Monoclinic GeBiGaTe4 from first principles

The starting structure is that of GeBi2Te4 (R-3m), with 1/2 of the Bi replaced by Ga in one ordered arrangement.

How was it computed?
We optimised the atoms and lattice with plane-wave r2SCAN+rVV10 in our DFT code, keeping the symmetry. We then ran the hybrid HSE06 (our DFT code) on the result. For comparison we relaxed it with rVV10 (our DFT code).

Computing times, on virtual CPUs of a shared Intel Xeon server
Method | k-points | One run
r2SCAN+rVV10 (our DFT code) | 7×4×7 | 2 min on 4 CPUs
r2SCAN+rVV10 (VASP) | 7×4×7 | not given
rVV10 (our DFT code) | 7×4×7 | 2.4 min on 2 CPUs
r2SCAN+SOC (our DFT code) | 7×4×7 | 3.3 min on 8 CPUs
HSE06 (our DFT code) | 7×4×7 | 6.4 min on 16 CPUs
One run is the wall time to compute the 14-atom cell from scratch, at fixed geometry with those k-points, plus any analysis of its bands, orbitals and charges, which differs between methods.

HSE06 tends to make a metal's bands too wide and its moments too large, so a GGA is often nearer to measurement. The density of states is a broadened average over interpolated bands, and can be 20% or more from the value at the Fermi level itself.

Where are the atoms?
The crystal is monoclinic (C2/m). Its primitive cell in fractional coordinates:
a, b, c = 4.19, 7.29, 13.943 Å; α, β, γ = 95.48°, 98.64°, 90°
Ga 0.6352 0.2068 0.2705
Ga 0.3648 0.7932 0.7295
Ge 0 0 0
Ge 0.5 0.5 0
Te 0.1893 0.0861 0.3786
Te 0.3062 0.4611 0.6124
Te 0.4388 0.1329 0.8777
Te 0.0616 0.345 0.1233
Te 0.6938 0.5389 0.3876
Te 0.8107 0.9139 0.6214
Te 0.9384 0.655 0.8767
Te 0.5612 0.8671 0.1223
Bi 0.8652 0.2909 0.7305
Bi 0.1348 0.7091 0.2695

What is known of its stability?
At 0 K, rVV10 finds it unstable against strain.

What does the calculation predict?
Method | Formation energy (eV/atom) | Volume per atom (Å³) | Density of states within 0.4 eV of E_F (states/eV per atom) | Highest phonon at Γ (cm⁻¹)
r2SCAN+rVV10 | −0.148 | 29.94 | 0.30 | n/a
HSE06 | n/a | n/a | 0.23 | n/a
rVV10 | −0.134 | 31.54 | 0.43 | 149

It has no band gap in r2SCAN+rVV10, and the states at the Fermi level are mainly Te p. It has none in HSE06 either. VdW-DF2 in the program VASP has no result, as it relaxes the crystal to another structure.